Relaxed structures: GeTiTe3

In a sheet of GeTiTe3, one Te atom in 24 was replaced by P or I. All runs used one cell of 40 atoms, in which the atoms and the in-plane lattice relaxed.

A sheet of GeTiTe3, spin-polarized, relaxed in r2SCAN (our DFT code):
40
Lattice="6.9611 -12.057 0 6.9611 12.057 0 0 0 16.6332" pbc="T T F"
Te 8.216 -5.865 6.516
Te 4.735 -4.182 6.516
Te 7.933 -2.009 6.516
Te 4.735 0.163 6.516
Te 11.696 0.163 6.516
Te 1.254 1.846 6.516
Te 8.216 1.846 6.516
Te 4.452 4.019 6.516
Te 11.413 4.019 6.516
Te 8.216 6.192 6.516
Te 4.735 7.875 6.516
Te 7.933 10.048 6.516
Ge 6.961 -8.038 7.122
Ge 3.481 -2.009 7.122
Ge 10.442 -2.009 7.122
Ge 6.961 4.019 7.122
Ti 3.481 -6.029 8.317
Ti 6.961 -4.019 8.317
Ti 0 0 8.317
Ti 6.961 0 8.317
Ti 3.481 2.009 8.317
Ti 10.442 2.009 8.317
Ti 3.481 6.029 8.317
Ti 6.961 8.038 8.317
Ge 6.961 -8.038 9.511
Ge 3.481 -2.009 9.511
Ge 10.442 -2.009 9.511
Ge 6.961 4.019 9.511
Te 5.707 -5.865 10.117
Te 9.187 -4.182 10.117
Te 5.989 -2.009 10.117
Te 2.226 0.163 10.117
Te 9.187 0.163 10.117
Te 5.707 1.846 10.117
Te 12.668 1.846 10.117
Te 2.509 4.019 10.117
Te 9.47 4.019 10.117
Te 5.707 6.192 10.117
Te 9.187 7.875 10.117
Te 5.989 10.048 10.117

A sheet of GeTiTe3, spin-polarized, relaxed in PBEsol (our DFT code):
40
Lattice="6.7864 -11.7544 0 6.7864 11.7544 0 0 0 16.6332" pbc="T T F"
Te 8.049 -5.649 6.506
Te 4.656 -4.146 6.506
Te 7.654 -1.959 6.506
Te 4.656 0.228 6.506
Te 11.442 0.228 6.506
Te 1.263 1.731 6.506
Te 8.049 1.731 6.506
Te 4.261 3.918 6.506
Te 11.047 3.918 6.506
Te 8.049 6.105 6.506
Te 4.656 7.608 6.506
Te 7.654 9.795 6.506
Ge 6.786 -7.836 7.11
Ge 3.393 -1.959 7.11
Ge 10.18 -1.959 7.11
Ge 6.786 3.918 7.11
Ti 3.393 -5.877 8.317
Ti 6.786 -3.918 8.317
Ti 0 0 8.317
Ti 6.786 0 8.317
Ti 3.393 1.959 8.317
Ti 10.18 1.959 8.317
Ti 3.393 5.877 8.317
Ti 6.786 7.836 8.317
Ge 6.786 -7.836 9.523
Ge 3.393 -1.959 9.523
Ge 10.18 -1.959 9.523
Ge 6.786 3.918 9.523
Te 5.524 -5.649 10.127
Te 8.917 -4.146 10.127
Te 5.919 -1.959 10.127
Te 2.13 0.228 10.127
Te 8.917 0.228 10.127
Te 5.524 1.731 10.127
Te 12.31 1.731 10.127
Te 2.526 3.918 10.127
Te 9.312 3.918 10.127
Te 5.524 6.105 10.127
Te 8.917 7.608 10.127
Te 5.919 9.795 10.127

A sheet of GeTiTe3, spin-polarized, relaxed in vdW-DF2 (VASP) (doubtful):
40
Lattice="7.1942 -12.4608 0 7.1942 12.4608 0 0 0 16.6332" pbc="T T F"
Te 8.52 -6.012 6.478
Te 4.922 -4.372 6.478
Te 8.141 -2.077 6.478
Te 4.922 0.219 6.478
Te 12.117 0.219 6.478
Te 1.325 1.858 6.478
Te 8.52 1.858 6.478
Te 4.544 4.154 6.478
Te 11.738 4.154 6.478
Te 8.52 6.449 6.478
Te 4.922 8.088 6.478
Te 8.141 10.384 6.478
Ge 7.194 -8.307 7.056
Ge 3.597 -2.077 7.056
Ge 10.791 -2.077 7.056
Ge 7.194 4.154 7.056
Ti 3.597 -6.23 8.317
Ti 7.194 -4.154 8.317
Ti 0 0 8.317
Ti 7.194 0 8.317
Ti 3.597 2.077 8.317
Ti 10.791 2.077 8.317
Ti 3.597 6.23 8.317
Ti 7.194 8.307 8.317
Ge 7.194 -8.307 9.577
Ge 3.597 -2.077 9.577
Ge 10.791 -2.077 9.577
Ge 7.194 4.154 9.577
Te 5.869 -6.012 10.155
Te 9.466 -4.372 10.155
Te 6.248 -2.077 10.155
Te 2.272 0.219 10.155
Te 9.466 0.219 10.155
Te 5.869 1.858 10.155
Te 13.063 1.858 10.155
Te 2.651 4.154 10.155
Te 9.845 4.154 10.155
Te 5.869 6.449 10.155
Te 9.466 8.088 10.155
Te 6.248 10.384 10.155

P substituting for Te in a sheet of GeTiTe3, 1 in 24, relaxed in r2SCAN (our DFT code) (doubtful: the cells may be in different spin or electronic states, so their differences needn't come from the stated change):
40
Lattice="6.8456 -11.9332 0 6.9117 11.9714 0 0 0 16.6332" pbc="T T F"
Te 4.682 0.179 6.423
Te 8.121 -5.786 6.518
Te 4.682 -4.192 6.534
Te 11.553 0.213 6.518
Te 8.138 1.839 6.504
Te 4.391 4.002 6.504
Te 11.273 4.009 6.538
Te 8.153 6.192 6.496
Te 4.703 7.802 6.538
Te 7.808 9.965 6.534
Te 7.749 -1.958 6.566
Te 1.298 1.767 6.566
Ge 3.426 -1.996 7.119
Ge 6.886 -7.987 7.151
Ge 10.265 -1.957 7.151
Ge 6.9 4.022 7.183
Ti 10.305 -5.932 8.328
Ti 6.876 -4.01 8.32
Ti 13.714 0.023 8.32
Ti 6.736 0.199 8.349
Ti 3.672 1.968 8.349
Ti 10.335 2.031 8.328
Ti 10.307 5.991 8.328
Ti 6.903 7.956 8.328
Ge 3.45 -1.955 9.524
Ge 6.908 -7.96 9.556
Ge 10.277 -1.924 9.556
Ge 6.817 3.878 9.59
P 5.658 1.87 9.692
Te 5.601 -5.781 10.128
Te 9.042 -4.151 10.129
Te 5.971 -1.943 10.091
Te 2.2 0.235 10.091
Te 9.009 0.281 10.116
Te 12.509 1.829 10.129
Te 2.606 3.977 10.116
Te 9.388 4 10.109
Te 5.637 6.165 10.109
Te 9.09 7.815 10.106
Te 5.973 9.967 10.128

P substituting for Te in a sheet of GeTiTe3, 1 in 24, relaxed in PBEsol (our DFT code):
40
Lattice="6.716 -11.7113 0 6.7842 11.7506 0 0 0 16.6332" pbc="T T F"
Te 4.619 0.218 6.429
Te 8 -5.655 6.477
Te 4.608 -4.149 6.526
Te 11.342 0.25 6.477
Te 8.01 1.772 6.47
Te 4.269 3.933 6.47
Te 11.026 3.939 6.515
Te 8.02 6.109 6.46
Te 4.637 7.627 6.515
Te 7.626 9.776 6.526
Te 7.549 -1.92 6.592
Te 1.302 1.687 6.592
Ge 3.364 -1.954 7.12
Ge 6.758 -7.839 7.152
Ge 10.071 -1.918 7.152
Ge 6.77 3.945 7.186
Ti 6.762 -4.003 8.319
Ti 13.391 0.003 8.319
Ti 10.122 2.002 8.32
Ti 3.412 5.876 8.32
Ti 10.09 5.87 8.318
Ti 6.777 7.783 8.318
Ti 6.643 0.231 8.353
Ti 3.618 1.978 8.353
Ge 3.395 -1.902 9.524
Ge 6.777 -7.799 9.563
Ge 10.096 -1.882 9.563
Ge 6.691 3.807 9.603
P 5.535 1.806 9.763
Te 8.865 -4.113 10.132
Te 5.915 -1.91 10.066
Te 2.127 0.277 10.066
Te 8.827 0.315 10.14
Te 12.245 1.769 10.132
Te 2.598 3.911 10.14
Te 9.256 3.931 10.134
Te 5.515 6.091 10.134
Te 8.91 7.651 10.115
Te 5.453 -5.638 10.154
Te 5.914 9.764 10.154

P substituting for Te in a sheet of GeTiTe3, 1 in 24, relaxed in HSE06 (our DFT code) (doubtful: the cells may be in different spin or electronic states, so their differences needn't come from the stated change):
40
Lattice="6.7649 -11.864 0 6.892 11.9373 0 0 0 16.6332" pbc="T T F"
Te 4.64 0.176 6.369
Te 8.094 6.158 6.447
Te 8.043 -5.748 6.502
Te 11.465 0.234 6.502
Te 8.085 1.842 6.537
Te 4.361 3.993 6.537
Te 4.64 -4.173 6.566
Te 7.667 -1.932 6.572
Te 1.3 1.744 6.572
Te 11.163 4.028 6.565
Te 4.714 7.752 6.565
Te 7.765 9.939 6.566
Ge 3.397 -1.977 7.142
Ge 6.799 -7.948 7.151
Ge 10.182 -1.943 7.151
Ge 6.852 4.008 7.266
Ti 10.164 -5.862 8.322
Ti 6.87 -3.988 8.316
Ti 13.576 0.099 8.316
Ti 6.633 0.206 8.328
Ti 3.669 1.917 8.328
Ti 10.306 2.015 8.322
Ti 10.16 6.009 8.323
Ti 6.931 7.873 8.323
Ge 3.441 -1.901 9.546
Ge 6.85 -7.879 9.556
Ge 10.215 -1.864 9.556
P 5.62 1.873 9.645
Ge 6.788 3.898 9.687
Te 5.528 -5.707 10.088
Te 8.972 -4.097 10.133
Te 5.961 -1.928 10.084
Te 2.157 0.268 10.084
Te 8.924 0.329 10.085
Te 12.43 1.865 10.133
Te 2.63 3.962 10.085
Te 9.379 4.006 10.106
Te 5.587 6.195 10.106
Te 9.058 7.828 10.093
Te 5.993 9.941 10.088

I substituting for Te in a sheet of GeTiTe3, 1 in 24, relaxed in r2SCAN (our DFT code) (doubtful: the cells may be in different spin or electronic states, so their differences needn't come from the stated change):
40
Lattice="6.969 -12.0267 0 6.931 12.0048 0 0 0 16.6332" pbc="T T F"
Ge 6.904 3.925 6.182
Te 7.91 -2.104 6.52
Te 1.179 1.782 6.52
Te 8.159 -5.781 6.559
Te 4.787 -4.157 6.586
Te 11.77 0.138 6.559
Te 8.316 1.614 6.592
Te 4.196 3.993 6.592
Te 11.32 3.995 6.623
Te 8.272 6.296 6.638
Te 4.756 7.785 6.623
Te 7.894 10.055 6.586
Te 4.755 0.204 6.692
Ge 6.939 -8.009 7.139
Ge 10.451 -2.034 7.139
Ge 3.485 -1.996 7.218
Ti 10.344 -6.068 8.334
Ti 7.106 -0.171 8.324
Ti 10.429 1.886 8.334
Ti 3.255 2.053 8.324
Ti 3.498 -5.937 8.382
Ti 6.964 -3.999 8.417
Ti 0.011 0.015 8.417
Ti 6.997 8.05 8.382
Ge 7.082 4.233 8.712
Ge 6.937 -8.024 9.554
Ge 3.483 -2 9.627
Ge 10.438 -2.043 9.554
I 5.774 1.969 9.886
Te 9.361 3.966 9.971
Te 5.71 6.074 9.971
Te 5.686 -5.827 10.175
Te 9.185 -4.233 10.175
Te 6.034 -2.005 10.183
Te 9.181 0.142 10.208
Te 2.203 0.207 10.183
Te 12.598 1.8 10.175
Te 2.488 4.006 10.208
Te 9.146 7.808 10.227
Te 5.998 10 10.175

I substituting for Te in a sheet of GeTiTe3, 1 in 24, relaxed in PBEsol (our DFT code):
40
Lattice="6.8007 -11.7698 0 6.7927 11.7652 0 0 0 16.6332" pbc="T T F"
Ge 6.761 3.861 6.117
Te 7.989 -5.608 6.494
Te 4.716 -4.118 6.525
Te 7.665 -2.061 6.479
Te 11.54 0.185 6.494
Te 1.181 1.683 6.479
Te 7.666 9.865 6.525
Te 8.151 1.564 6.584
Te 4.077 3.916 6.584
Te 8.123 6.22 6.615
Te 11.033 3.924 6.705
Te 4.68 7.592 6.705
Te 4.668 0.235 6.758
Ge 6.809 -7.845 7.129
Ge 10.192 -1.955 7.129
Ge 3.385 -1.987 7.197
Ti 7.001 -0.18 8.345
Ti 3.142 2.048 8.345
Ti 10.015 -5.966 8.355
Ti 3.415 -5.708 8.402
Ti 6.808 -3.935 8.41
Ti 13.58 -0.001 8.41
Ti 10.217 1.761 8.355
Ti 6.939 7.944 8.402
Ge 6.943 4.176 8.642
Ge 6.818 -7.857 9.556
Ge 3.386 -1.985 9.617
Ge 10.178 -1.954 9.556
I 5.648 1.933 9.82
Te 9.203 3.893 9.92
Te 5.568 5.992 9.92
Te 5.543 -5.667 10.192
Te 8.949 -4.165 10.192
Te 5.938 -1.963 10.187
Te 2.129 0.236 10.187
Te 12.31 1.738 10.192
Te 5.911 9.807 10.192
Te 8.942 0.212 10.305
Te 2.511 3.925 10.305
Te 8.925 7.609 10.335

I substituting for Te in a sheet of GeTiTe3, 1 in 24, relaxed in HSE06 (our DFT code) (doubtful: the cells may be in different spin or electronic states, so their differences needn't come from the stated change):
40
Lattice="6.9771 -11.9497 0 6.8602 11.8822 0 0 0 16.6332" pbc="T T F"
Ge 6.853 3.858 6.195
Te 7.866 -2.071 6.379
Te 1.212 1.771 6.379
Te 8.221 -5.666 6.614
Te 11.758 0.213 6.614
Te 11.288 3.937 6.587
Te 4.704 7.738 6.587
Te 4.79 -4.161 6.662
Te 4.713 0.151 6.73
Te 8.264 1.546 6.657
Te 4.145 3.924 6.657
Te 8.212 6.212 6.724
Te 7.8 9.944 6.662
Ge 7.008 -7.932 7.054
Ge 10.403 -1.97 7.054
Ge 3.454 -2.029 7.254
Ti 10.359 1.971 8.326
Ti 3.466 5.951 8.326
Ti 7.04 -3.775 8.395
Ti 7.046 -0.359 8.359
Ti 0.149 0.203 8.395
Ti 3.104 1.917 8.359
Ti 10.391 5.806 8.399
Ti 6.771 7.896 8.399
Ge 6.974 4.067 8.764
Ge 6.951 -7.966 9.47
Ge 10.401 -2.037 9.47
Ge 3.427 -2.076 9.656
I 5.696 1.853 9.889
Te 5.719 -5.767 10.094
Te 9.275 3.875 10.057
Te 5.656 5.964 10.057
Te 5.944 9.946 10.094
Te 9.193 -4.204 10.179
Te 5.951 -2.048 10.234
Te 2.189 0.124 10.234
Te 9.157 0.124 10.173
Te 12.539 1.786 10.179
Te 2.467 3.987 10.173
Te 9.023 7.617 10.172
